Relaxed structures: WSSe

Shear strain was applied to WSSe between [1-100] and [0001]. The strain is the decrease of the right angle between them, in hundredths of a radian. Only the atoms relaxed in the strained cells.

WSSe (P-6m2), relaxed in HSE06+D3 (VASP):
{"group": "P-6m2", "cell": {"a": 3.202, "c": 12.849}, "sites": [["S", "2g", 0, 0, 0.3804], ["Se", "2i", "2/3", "1/3", 0.1313], ["W", "1a", 0, 0, 0], ["W", "1f", "2/3", "1/3", 0.5]]}

WSSe (P-6m2), +1.2% shear strain between [1-100] and [0001], relaxed in HSE06+D3 (VASP):
{"group": "Cm", "cell": {"a": 5.547, "b": 3.202, "c": 12.843, "beta": 90.69}, "sites": [["S", "2a", 0.1626, 0.5, 0.8681], ["S", "2a", 0.1691, 0.5, 0.1073], ["Se", "2a", 0.0043, 0, 0.619], ["Se", "2a", 0.4973, 0.5, 0.3564], ["W", "2a", 0.1675, 0.5, 0.4877], ["W", "2a", 0.4992, 0.5, 0.9877]]}

WSSe (P-6m2), +1.2% shear strain between [1-100] and [0001], relaxed in rVV10 (our DFT code):
{"group": "Cm", "cell": {"a": 5.68, "b": 3.279, "c": 12.841, "beta": 90.69}, "sites": [["S", "2a", 0.1631, 0.5, 0.866], ["S", "2a", 0.1694, 0.5, 0.1095], ["Se", "2a", 0.0039, 0, 0.6219], ["Se", "2a", 0.497, 0.5, 0.3535], ["W", "2a", 0.1671, 0.5, 0.4877], ["W", "2a", 0.4996, 0.5, 0.9877]]}

WSSe (P-6m2), +1.2% shear strain between [1-100] and [0001], relaxed in r2SCAN+D3(BJ) (our DFT code):
{"group": "Cm", "cell": {"a": 5.594, "b": 3.229, "c": 12.75, "beta": 90.69}, "sites": [["S", "2a", 0.163, 0.5, 0.8669], ["S", "2a", 0.1693, 0.5, 0.1085], ["Se", "2a", 0.004, 0, 0.6202], ["Se", "2a", 0.4971, 0.5, 0.3552], ["W", "2a", 0.1672, 0.5, 0.4877], ["W", "2a", 0.4995, 0.5, 0.9877]]}

WSSe (P-6m2), +2.4% shear strain between [1-100] and [0001], relaxed in HSE06+D3 (VASP):
{"group": "Cm", "cell": {"a": 5.547, "b": 3.202, "c": 12.843, "beta": 91.38}, "sites": [["S", "2a", 0.1586, 0.5, 0.8681], ["S", "2a", 0.1715, 0.5, 0.1074], ["Se", "2a", 0.0087, 0, 0.619], ["Se", "2a", 0.4946, 0.5, 0.3563], ["W", "2a", 0.1683, 0.5, 0.4876], ["W", "2a", 0.4984, 0.5, 0.9878]]}

WSSe (P-6m2), +2.4% shear strain between [1-100] and [0001], relaxed in rVV10 (our DFT code):
{"group": "Cm", "cell": {"a": 5.68, "b": 3.279, "c": 12.842, "beta": 91.38}, "sites": [["S", "2a", 0.1584, 0.5, 0.8659], ["S", "2a", 0.1711, 0.5, 0.1094], ["Se", "2a", 0.0089, 0, 0.622], ["Se", "2a", 0.4949, 0.5, 0.3535], ["W", "2a", 0.1686, 0.5, 0.4878], ["W", "2a", 0.4981, 0.5, 0.9876]]}

WSSe (P-6m2), +2.4% shear strain between [1-100] and [0001], relaxed in r2SCAN+D3(BJ) (our DFT code):
{"group": "Cm", "cell": {"a": 5.594, "b": 3.229, "c": 12.751, "beta": 91.38}, "sites": [["S", "2a", 0.1586, 0.5, 0.8668], ["S", "2a", 0.1712, 0.5, 0.1085], ["Se", "2a", 0.0087, 0, 0.6202], ["Se", "2a", 0.4949, 0.5, 0.3553], ["W", "2a", 0.1685, 0.5, 0.4877], ["W", "2a", 0.4982, 0.5, 0.9877]]}

WSSe (P-6m2), +3.6% shear strain between [1-100] and [0001], relaxed in HSE06+D3 (VASP):
{"group": "Cm", "cell": {"a": 5.548, "b": 3.202, "c": 12.844, "beta": 92.06}, "sites": [["S", "2a", 0.153, 0.5, 0.8683], ["S", "2a", 0.1723, 0.5, 0.1076], ["Se", "2a", 0.0146, 0, 0.6188], ["Se", "2a", 0.4934, 0.5, 0.3561], ["W", "2a", 0.1707, 0.5, 0.4875], ["W", "2a", 0.496, 0.5, 0.9879]]}

WSSe (P-6m2), +3.6% shear strain between [1-100] and [0001], relaxed in rVV10 (our DFT code):
{"group": "Cm", "cell": {"a": 5.681, "b": 3.279, "c": 12.843, "beta": 92.06}, "sites": [["S", "2a", 0.1528, 0.5, 0.866], ["S", "2a", 0.1718, 0.5, 0.1095], ["Se", "2a", 0.0149, 0, 0.6218], ["Se", "2a", 0.4939, 0.5, 0.3534], ["W", "2a", 0.171, 0.5, 0.4876], ["W", "2a", 0.4956, 0.5, 0.9878]]}

WSSe (P-6m2), +3.6% shear strain between [1-100] and [0001], relaxed in r2SCAN+D3(BJ) (our DFT code):
{"group": "Cm", "cell": {"a": 5.594, "b": 3.229, "c": 12.752, "beta": 92.06}, "sites": [["S", "2a", 0.1529, 0.5, 0.867], ["S", "2a", 0.1719, 0.5, 0.1086], ["Se", "2a", 0.0147, 0, 0.6201], ["Se", "2a", 0.4938, 0.5, 0.3551], ["W", "2a", 0.1709, 0.5, 0.4876], ["W", "2a", 0.4957, 0.5, 0.9878]]}

WSSe (P-6m2), +3.6% shear strain between [1-100] and [0001], relaxed in LDA (VASP):
{"group": "Cm", "cell": {"a": 5.525, "b": 3.189, "c": 12.503, "beta": 92.06}, "sites": [["S", "2a", 0.1531, 0.5, 0.8643], ["S", "2a", 0.1722, 0.5, 0.1115], ["Se", "2a", 0.0146, 0, 0.6232], ["Se", "2a", 0.4935, 0.5, 0.3518], ["W", "2a", 0.1707, 0.5, 0.4875], ["W", "2a", 0.496, 0.5, 0.9879]]}
